Crystal record: Ba3ZrTi2S9 (P4mm)

This crystal was derived from Ba3ZrTi2O9 (P4mm; itself made from BaTiO3 by substitution) by replacing O by S.

We optimised the atoms and lattice with plane-wave r2SCAN in VASP, keeping the symmetry. For comparison we relaxed it with PBEsol (VASP) and the machine-learned potential SevenNet-l3i5.

Computing times, on virtual CPUs of a shared server
Method | k-points | One run
r2SCAN (VASP) | 6×6×2 | not given
r2SCAN (GPAW) | 6×6×2 | 36 min on 8 CPUs
PBEsol (VASP) | 6×6×2 | not given
rSCAN (VASP) | 6×6×2 | not given
SevenNet-l3i5 | n/a | under 1 s on 1 CPU
One run is the wall time to compute the 15-atom cell from scratch, at fixed geometry with those k-points, plus any analysis of its bands, orbitals and charges, which differs between methods.

A machine-learned potential finds that this structure, once disturbed, distorts and gains at least 7 meV per atom. The density of states is a broadened average over interpolated bands, and can be 20% or more from the value at the Fermi level itself. The formation energy's elemental references include the S8 molecule.

Band gap (eV): r2SCAN gives 0.11, PBEsol gives 0.00
Formation energy (eV/atom): r2SCAN gives −1.966, PBEsol gives −1.747, SevenNet-l3i5 gives −1.680
Volume per atom (Å³): r2SCAN gives 23.56, PBEsol gives 22.66, SevenNet-l3i5 gives 23.84
Density of states within 0.4 eV of E_F (states/eV per atom): PBEsol gives 0.16

At 0 K, SevenNet-l3i5 finds it unstable, with imaginary vibration at the zone centre (down to 82i cm⁻¹).

The crystal is tetragonal (P4mm). Its primitive cell in extended XYZ format, in Å:
15
Lattice="0 3.4613 -3.4613 0 3.4613 3.4613 14.7481 0 0" pbc="T T T"
S 0.251 1.731 1.731
S 0.251 1.731 -1.731
S 2.696 0 0
S 5.145 1.731 1.731
S 5.145 1.731 -1.731
S 7.825 0 0
S 10.191 1.731 1.731
S 10.191 1.731 -1.731
S 12.638 0 0
Ti 0.435 0 0
Ti 10.375 0 0
Zr 5.405 0 0
Ba 2.717 3.461 0
Ba 7.882 3.461 0
Ba 12.652 3.461 0